Relaxed structures: Mg2SiO4

Shear strain was applied to Mg2SiO4 between [001] and [110]. The strain is the decrease of the right angle between them, in hundredths of a radian. Only the atoms relaxed in the strained cells.

Mg2SiO4 (Fd-3m), +1.8% shear strain between [001] and [110], relaxed in PBE:
{"group": "C2/m", "cell": {"a": 9.896, "b": 5.762, "c": 5.763, "beta": 124.58}, "sites": [["Mg", "2a", 0, 0, 0], ["Mg", "2c", 0, 0, 0.5], ["Mg", "4f", 0.25, 0.25, 0.5], ["O", "4i", 0.2433, 0.5, 0.2299], ["O", "4i", 0.2448, 0.5, 0.7551], ["O", "8j", 0.0059, 0.2619, 0.7558], ["Si", "4i", 0.125, 0.5, 0.8753]]}

Mg2SiO4 (Fd-3m), +3.6% shear strain between [001] and [110], relaxed in PBE:
{"group": "C2/m", "cell": {"a": 9.811, "b": 5.762, "c": 5.763, "beta": 123.88}, "sites": [["Mg", "2a", 0, 0, 0], ["Mg", "2c", 0, 0, 0.5], ["Mg", "4f", 0.25, 0.25, 0.5], ["O", "4i", 0.2426, 0.5, 0.2275], ["O", "4i", 0.2455, 0.5, 0.7542], ["O", "8j", 0.0059, 0.2619, 0.7557], ["Si", "4i", 0.125, 0.5, 0.8756]]}

Mg2SiO4 (Fd-3m), +5.4% shear strain between [001] and [110], relaxed in PBE:
{"group": "C2/m", "cell": {"a": 9.727, "b": 5.762, "c": 5.764, "beta": 123.19}, "sites": [["Mg", "2a", 0, 0, 0], ["Mg", "2c", 0, 0, 0.5], ["Mg", "4f", 0.25, 0.25, 0.5], ["O", "4i", 0.2418, 0.5, 0.2251], ["O", "4i", 0.2463, 0.5, 0.7532], ["O", "8j", 0.006, 0.2618, 0.7556], ["Si", "4i", 0.1249, 0.5, 0.8758]]}
